Computed properties of Fe3CoB4 (Pm)

The starting structure is that of FeB (Pnma), with 1/4 of the Fe replaced by Co in one ordered arrangement.

VASP relaxed the cell in PBE, with PBE PAW potentials (B, Fe, Co), a 520 eV cutoff, Gaussian smearing of 0.1 eV. A copy was also relaxed with the machine-learned potential PET-OMat-S.

Computing times, on virtual CPUs of a shared server
Method | k-points | One run
PBE (VASP) | 10×13×7 | 2.7 min on 8 CPUs
PET-OMat-S | n/a | under 1 s on 1 CPU
One run is the wall time to compute the 8-atom cell from scratch, at fixed geometry with those k-points, plus any analysis of its bands, orbitals and charges, which differs between methods.

The density of states is a broadened average over interpolated bands, and can be 20% or more from the value at the Fermi level itself. The spins were started parallel, and another order may lie lower.

Property | Method and value
Formation energy (eV/atom) | PBE gives −0.368, PET-OMat-S gives −0.361
Spin moment per atom (μB) | PBE gives 0.43
Volume per atom (Å³) | PBE gives 7.91, PET-OMat-S gives 7.91
Bulk modulus (GPa) | PET-OMat-S gives 264
Density of states at E_F (states/eV per atom) | PBE gives 0.70

It has no band gap in PBE, and the states at the Fermi level are mainly Fe d.

At 0 K, PET-OMat-S finds no imaginary vibration in a supercell of 64 atoms.

The crystal is monoclinic (Pm). Its primitive cell in JSON:
{"lattice_angstrom": [[3.9707, 0.0, 0.0006], [0.0, 2.9701, 0.0], [-0.0377, 0.0, 5.3691]], "species": ["B", "B", "B", "B", "Fe", "Fe", "Fe", "Co"], "fractional": [[0.882, 0.5, 0.0372], [0.124, 0.0, 0.9714], [0.3781, 0.0, 0.4601], [0.6152, 0.5, 0.5307], [0.6232, 0.0, 0.8198], [0.8766, 0.0, 0.3253], [0.1215, 0.5, 0.6811], [0.3794, 0.5, 0.1745]]}